Relaxed structures: Bi3SbSe2Te4

The amount of As in Bi3SbSe2Te4 was varied, by putting it in place of one Te atom (next to 3 Bi) in cells of 20 and 10 atoms. In each cell the atoms and the lattice relaxed.

As substituting for Te (next to 3 Bi) in Bi3SbSe2Te4 (Cm), 12.5% As, relaxed in PBEsol (VASP):
20
Lattice="-0.8923 4.2114 7.2373 0.9016 4.2315 -7.2479 -9.98 -2.1219 0.0977" pbc="T T T"
Bi -1.402 4.196 -5.11
Se -5.788 2.136 -4.336
Te 0.368 2.128 -3.607
Te 0.358 6.321 -3.574
Te -3.544 4.21 -2.804
Bi -7.466 2.196 -2.043
Sb -1.924 2.118 -1.418
Sb -2.034 6.333 -1.411
As -6.058 4.211 -0.658
Te -6.022 -0.008 -0.573
Te -0.006 4.238 -0.076
Se -3.684 2.13 0.686
Se -3.73 6.295 0.704
Bi -8.003 4.219 1.491
Bi -8.214 0.003 1.585
Bi -2.24 4.229 2.128
Se -6.684 2.078 2.916
Te -4.381 4.229 4.382
Bi -8.372 1.997 5.207
Te -0.92 4.196 7.188

As substituting for Te (next to 3 Bi) in Bi3SbSe2Te4 (Cm), 25% As, relaxed in PBEsol (VASP):
10
Lattice="0 4.2401 0 -0.7119 0 7.2558 9.6721 -2.1201 0.1254" pbc="T T T"
Se 5.993 0 0.841
Bi 1.867 2.12 1.473
Bi 7.492 2.12 2.25
Se 3.314 0 2.767
Te 9.248 0 3.733
Te 5.337 2.12 4.651
Bi 1.807 0 5.167
Sb 6.946 0 6.004
As 3.182 2.12 6.475
Te 8.931 2.12 7.3
